Y2AlSc4N7 (C2/m)

Y2AlSc4N7 was modelled from Y3Sc4N7 (C2/m; itself made from ScN by substitution) by replacing 33.3% of the Y by Al in an ordered pattern.

How was it computed?
VASP relaxed the cell in PBE, with PBE PAW potentials (N, Al, Sc_sv, Y_sv), a 520 eV cutoff, Gaussian smearing of 0.02 eV. A copy was also relaxed with the machine-learned potential PET-OMAD-S.

Computing times, on virtual CPUs of a shared server
Method | k-points | One run
PBE (VASP) | 8×8×3 | 3.5 min on 4 CPUs
TPSS (VASP) | 8×8×3 | 6.5 min on 8 CPUs
PET-OMAD-S | n/a | under 1 s on 1 CPU
One run is the wall time to compute the 14-atom cell from scratch, at fixed geometry with those k-points, plus any analysis of its bands, orbitals and charges, which differs between methods.

What does the calculation predict?
Property | PBE | PET-OMAD-S
Band gap (eV) | 0.21 | n/a
Formation energy (eV/atom) | −1.640 | −1.814
Volume per atom (Å³) | 12.12 | 11.72
Bulk modulus (GPa) | n/a | 190

What is known of its stability?
At 0 K, PET-OMAD-S finds no imaginary vibration in a supercell of 56 atoms. Its PBE energy of mixing from Y3Sc4N7 and Al3Sc4N7 in the C2/m structure is +59 meV/atom.

Where are the atoms?
The crystal is monoclinic (C2/m). Its primitive cell in fractional coordinates:
a, b, c = 5.618, 5.618, 9.789 Å; α, β, γ = 95.74°, 95.74°, 33.51°
N 0.9207 0.9207 0.2032
N 0.5 0.5 0.5
N 0.0793 0.0793 0.7968
N 0.6349 0.6349 0.0602
N 0.2211 0.2211 0.3592
N 0.7789 0.7789 0.6408
N 0.3651 0.3651 0.9398
Sc 0.144 0.144 0.5721
Sc 0.7128 0.7128 0.8631
Sc 0.2872 0.2872 0.1369
Sc 0.856 0.856 0.4279
Al 0 0 0
Y 0.5705 0.5705 0.2799
Y 0.4295 0.4295 0.7201

Y has 6 N at 2.33 to 2.36 Å; Sc has 6 N at 2.18 to 2.37 Å; Al has 6 N at 2.21 to 2.25 Å.